KLiCdSe2 (C2/m)

This crystal was derived from CsLiCdO2 (P-1) by replacing Cs by K, then replacing O by Se.

HSE06: hybrid DFT (our DFT code), gave the structure
r2SCAN: meta-GGA DFT (our DFT code), relaxed for itself
r2SCAN50+SOC: hybrid DFT (our DFT code), relaxed for itself
SevenNet-0: machine-learned potential, relaxed for itself

Computing times, on virtual CPUs of a shared AMD EPYC server
Method | k-points | One run
HSE06 (our DFT code) | 6×6×3 | 74 s on 6 CPUs
r2SCAN (our DFT code) | 6×6×3 | 96 s on 1 CPU
r2SCAN+rVV10 (VASP) | 6×6×3 | not given
LMBJ (VASP) | 6×6×3 | not given
r2SCAN50+SOC (our DFT code) | 4×4×2 | 3.6 min on 16 CPUs
SevenNet-0 | n/a | under 1 s on 1 CPU
One run is the wall time to compute the 10-atom cell from scratch, at fixed geometry with those k-points, plus any analysis of its bands, orbitals and charges, which differs between methods. Semilocal runs correct the energies, forces and stresses of r2SCAN50+SOC (our DFT code) for a coarse k-mesh, and a single run's time leaves them out.

r2SCAN50 is a global hybrid on r2SCAN. r2SCAN50 typically makes a semiconductor's gap 2.2 eV too wide.

data_KLiCdSe2
_symmetry_space_group_name_H-M 'C2/m'
_symmetry_Int_Tables_number 12
_cell_length_a 13.865
_cell_length_b 4.38
_cell_length_c 9.423
_cell_angle_alpha 90
_cell_angle_beta 98.94
_cell_angle_gamma 90
loop_
_atom_site_label
_atom_site_fract_x
_atom_site_fract_y
_atom_site_fract_z
Li1 0.3197 0 0.4411
Se1 0.3693 0 0.185
Se2 0.1316 0 0.4248
Cd1 0.0562 0 0.6827
K1 0.6646 0 0.1665

Property | Method and value
Band gap (eV) | HSE06 gives 2.43, r2SCAN gives 2.01, r2SCAN50+SOC gives 4.71
Formation energy (eV/atom) | HSE06 gives −1.137, r2SCAN gives −1.180, SevenNet-0 gives −1.028
Volume per atom (Å³) | HSE06 gives 28.26, r2SCAN gives 28.07, r2SCAN50+SOC gives 27.63, SevenNet-0 gives 28.87
Bulk modulus (GPa) | SevenNet-0 gives 23
Harmonic-mean electron mass (m_e) | HSE06 gives 0.233, r2SCAN gives 0.237
Harmonic-mean hole mass (m_e) | HSE06 gives 0.64, r2SCAN gives 0.66
Highest TO phonon at Γ (cm⁻¹) | SevenNet-0 gives 297

In HSE06 the gap is direct. LMBJ in the program VASP disagrees on the harmonic-mean hole mass, giving 0.96 m_e.

At 0 K, PBEsol in our DFT code finds almost no stiffness against one strain.